Relaxed structures: SnO

In a sheet of SnO, one O atom in 18 was replaced by N or F. All runs used one cell of 36 atoms, in which the atoms and the in-plane lattice relaxed.

N substituting for O in a sheet of SnO, 1 in 18, relaxed in PBEsol (Quantum ESPRESSO):
36
Lattice="11.3811 0 0 0 11.3811 0 0 0 15.32" pbc="T T F"
Sn 6.639 2.845 6.537
Sn 2.885 6.658 6.459
Sn 6.639 6.651 6.483
Sn 10.393 6.658 6.459
Sn 2.885 10.414 6.459
Sn 6.639 10.421 6.483
Sn 10.393 10.414 6.459
Sn 2.852 2.845 6.582
Sn 10.426 2.845 6.582
O 0.948 6.637 7.571
O 2.854 8.536 7.646
O 10.424 8.536 7.646
O 0.948 10.435 7.571
O 2.9 0.893 7.66
O 6.639 0.939 7.674
O 10.378 0.893 7.66
N 0.948 2.845 7.66
O 4.74 2.845 7.749
O 8.538 2.845 7.749
O 2.9 4.797 7.66
O 6.639 4.751 7.674
O 10.378 4.797 7.66
O 4.766 6.663 7.66
O 8.512 6.663 7.66
O 6.639 8.536 7.66
O 4.766 10.408 7.66
O 8.512 10.408 7.66
Sn 0.948 0.941 8.738
Sn 0.948 4.749 8.738
Sn 0.948 8.536 8.783
Sn 4.754 8.536 8.837
Sn 8.524 8.536 8.837
Sn 4.761 0.909 8.861
Sn 8.517 0.909 8.861
Sn 4.761 4.782 8.861
Sn 8.517 4.782 8.861

F substituting for O in a sheet of SnO, 1 in 18, relaxed in PBEsol (Quantum ESPRESSO):
36
Lattice="11.322 0 0 0 11.322 0 0 0 15.32" pbc="T T F"
Sn 2.866 6.576 6.414
Sn 10.343 6.576 6.414
Sn 2.866 10.407 6.414
Sn 10.343 10.407 6.414
Sn 3.008 2.831 6.46
Sn 10.201 2.831 6.46
Sn 6.605 6.571 6.511
Sn 6.605 10.412 6.511
Sn 6.605 2.831 6.569
O 0.943 6.622 7.517
O 0.943 10.361 7.517
O 2.843 8.492 7.558
O 10.366 8.492 7.558
O 2.802 0.972 7.66
O 10.407 0.972 7.66
F 0.943 2.831 7.66
O 2.802 4.689 7.66
O 10.407 4.689 7.66
O 4.702 6.589 7.66
O 8.507 6.589 7.66
O 6.605 8.492 7.66
O 4.702 10.394 7.66
O 8.507 10.394 7.66
O 6.605 0.931 7.762
O 4.735 2.831 7.803
O 8.474 2.831 7.803
O 6.605 4.73 7.762
Sn 0.943 8.492 8.751
Sn 4.684 8.492 8.809
Sn 8.525 8.492 8.809
Sn 0.943 0.766 8.86
Sn 4.689 0.908 8.906
Sn 8.52 0.908 8.906
Sn 4.689 4.753 8.906
Sn 8.52 4.753 8.906
Sn 0.943 4.895 8.86
